Relaxed structures: CrCoNi2B4

Biaxial strain was applied to CrCoNi2B4 in the (001) plane. Positive strain is tensile. Indices refer to the conventional cell of the ordered crystal (Pm). The atoms and the rest of the lattice relaxed, so that the only stress is the imposed one.

CrCoNi2B4 (Pm), relaxed in PBEsol (CP2K):
{"group": "Pm", "cell": {"a": 3.995, "b": 2.985, "c": 5.285, "beta": 91.0}, "sites": [["B", "1a", 0.112, 0, 0.0316], ["B", "1a", 0.388, 0, 0.5361], ["B", "1b", 0.6283, 0.5, 0.4696], ["B", "1b", 0.878, 0.5, 0.9614], ["Co", "1a", 0.8791, 0, 0.6778], ["Cr", "1b", 0.3706, 0.5, 0.8198], ["Ni", "1a", 0.6214, 0, 0.1775], ["Ni", "1b", 0.1226, 0.5, 0.3263]]}

CrCoNi2B4 (Pm), -1.5% biaxial strain in the (001) plane, relaxed in PBE (VASP):
{"group": "Pm", "cell": {"a": 3.97, "b": 2.949, "c": 5.471, "beta": 90.86}, "sites": [["B", "1a", 0.1108, 0, 0.0288], ["B", "1a", 0.3894, 0, 0.5358], ["B", "1b", 0.6246, 0.5, 0.4713], ["B", "1b", 0.8798, 0.5, 0.9631], ["Co", "1a", 0.8828, 0, 0.6776], ["Cr", "1b", 0.3751, 0.5, 0.8183], ["Ni", "1a", 0.6186, 0, 0.1803], ["Ni", "1b", 0.1188, 0.5, 0.3248]]}

CrCoNi2B4 (Pm), -1.5% biaxial strain in the (001) plane, relaxed in PBEsol (CP2K):
{"group": "Pm", "cell": {"a": 3.935, "b": 2.941, "c": 5.388, "beta": 90.96}, "sites": [["B", "1a", 0.1134, 0, 0.0308], ["B", "1a", 0.3863, 0, 0.536], ["B", "1b", 0.6282, 0.5, 0.4705], ["B", "1b", 0.8775, 0.5, 0.962], ["Co", "1a", 0.8822, 0, 0.6776], ["Cr", "1b", 0.3742, 0.5, 0.8184], ["Ni", "1a", 0.619, 0, 0.1797], ["Ni", "1b", 0.1193, 0.5, 0.325]]}

CrCoNi2B4 (Pm), -0.75% biaxial strain in the (001) plane, relaxed in PBE (VASP):
{"group": "Pm", "cell": {"a": 4.0, "b": 2.972, "c": 5.42, "beta": 90.89}, "sites": [["B", "1a", 0.11, 0, 0.0291], ["B", "1a", 0.3905, 0, 0.5359], ["B", "1b", 0.6245, 0.5, 0.4711], ["B", "1b", 0.8804, 0.5, 0.9629], ["Co", "1a", 0.8815, 0, 0.6778], ["Cr", "1b", 0.3735, 0.5, 0.8188], ["Ni", "1a", 0.6196, 0, 0.1794], ["Ni", "1b", 0.12, 0.5, 0.325]]}

CrCoNi2B4 (Pm), -0.75% biaxial strain in the (001) plane, relaxed in PBEsol (CP2K):
{"group": "Pm", "cell": {"a": 3.965, "b": 2.963, "c": 5.336, "beta": 90.98}, "sites": [["B", "1a", 0.1127, 0, 0.0313], ["B", "1a", 0.3874, 0, 0.5361], ["B", "1b", 0.6282, 0.5, 0.4702], ["B", "1b", 0.8779, 0.5, 0.9617], ["Co", "1a", 0.8811, 0, 0.6778], ["Cr", "1b", 0.3726, 0.5, 0.8191], ["Ni", "1a", 0.6198, 0, 0.1785], ["Ni", "1b", 0.1203, 0.5, 0.3254]]}

CrCoNi2B4 (Pm), +0.75% biaxial strain in the (001) plane, relaxed in PBE (VASP):
{"group": "Pm", "cell": {"a": 4.06, "b": 3.017, "c": 5.321, "beta": 90.9}, "sites": [["B", "1a", 0.1086, 0, 0.03], ["B", "1a", 0.3926, 0, 0.5361], ["B", "1b", 0.6241, 0.5, 0.4703], ["B", "1b", 0.8812, 0.5, 0.9622], ["Co", "1a", 0.8784, 0, 0.6782], ["Cr", "1b", 0.3701, 0.5, 0.8202], ["Ni", "1a", 0.6222, 0, 0.1772], ["Ni", "1b", 0.1228, 0.5, 0.3257]]}

CrCoNi2B4 (Pm), +0.75% biaxial strain in the (001) plane, relaxed in PBEsol (CP2K):
{"group": "Pm", "cell": {"a": 4.025, "b": 3.008, "c": 5.236, "beta": 90.98}, "sites": [["B", "1a", 0.1116, 0, 0.0324], ["B", "1a", 0.389, 0, 0.536], ["B", "1b", 0.6282, 0.5, 0.4692], ["B", "1b", 0.8782, 0.5, 0.9611], ["Co", "1a", 0.8777, 0, 0.6781], ["Cr", "1b", 0.3689, 0.5, 0.8206], ["Ni", "1a", 0.6226, 0, 0.1758], ["Ni", "1b", 0.1239, 0.5, 0.3268]]}

CrCoNi2B4 (Pm), +1.5% biaxial strain in the (001) plane, relaxed in PBE (VASP):
{"group": "Pm", "cell": {"a": 4.091, "b": 3.039, "c": 5.277, "beta": 90.92}, "sites": [["B", "1a", 0.1083, 0, 0.0307], ["B", "1a", 0.3936, 0, 0.536], ["B", "1b", 0.6237, 0.5, 0.4699], ["B", "1b", 0.8815, 0.5, 0.9619], ["Co", "1a", 0.8769, 0, 0.6785], ["Cr", "1b", 0.3685, 0.5, 0.8207], ["Ni", "1a", 0.6235, 0, 0.1762], ["Ni", "1b", 0.1239, 0.5, 0.3262]]}

CrCoNi2B4 (Pm), +1.5% biaxial strain in the (001) plane, relaxed in PBEsol (CP2K):
{"group": "Pm", "cell": {"a": 4.055, "b": 3.03, "c": 5.193, "beta": 91.01}, "sites": [["B", "1a", 0.1114, 0, 0.0332], ["B", "1a", 0.3899, 0, 0.5358], ["B", "1b", 0.6278, 0.5, 0.4687], ["B", "1b", 0.8784, 0.5, 0.9608], ["Co", "1a", 0.8764, 0, 0.6784], ["Cr", "1b", 0.3676, 0.5, 0.821], ["Ni", "1a", 0.6238, 0, 0.1748], ["Ni", "1b", 0.1248, 0.5, 0.3273]]}

CrCoNi2B4 (Pm), +1.5% biaxial strain in the (001) plane, other dimensions held, relaxed in PBE (VASP):
{"group": "Pm", "cell": {"a": 4.091, "b": 3.039, "c": 5.37, "beta": 90.92}, "sites": [["B", "1a", 0.1074, 0, 0.029], ["B", "1a", 0.3941, 0, 0.5362], ["B", "1b", 0.6231, 0.5, 0.4711], ["B", "1b", 0.8822, 0.5, 0.9622], ["Co", "1a", 0.8782, 0, 0.6787], ["Cr", "1b", 0.37, 0.5, 0.8197], ["Ni", "1a", 0.6222, 0, 0.1775], ["Ni", "1b", 0.1227, 0.5, 0.3255]]}

CrCoNi2B4 (Pm), +1.5% biaxial strain in the (001) plane, other dimensions held, relaxed in PBEsol (CP2K):
{"group": "Pm", "cell": {"a": 4.055, "b": 3.03, "c": 5.286, "beta": 91.0}, "sites": [["B", "1a", 0.1106, 0, 0.0314], ["B", "1a", 0.3903, 0, 0.5362], ["B", "1b", 0.6275, 0.5, 0.4699], ["B", "1b", 0.879, 0.5, 0.961], ["Co", "1a", 0.8775, 0, 0.6786], ["Cr", "1b", 0.3688, 0.5, 0.8201], ["Ni", "1a", 0.6224, 0, 0.1761], ["Ni", "1b", 0.1238, 0.5, 0.3267]]}
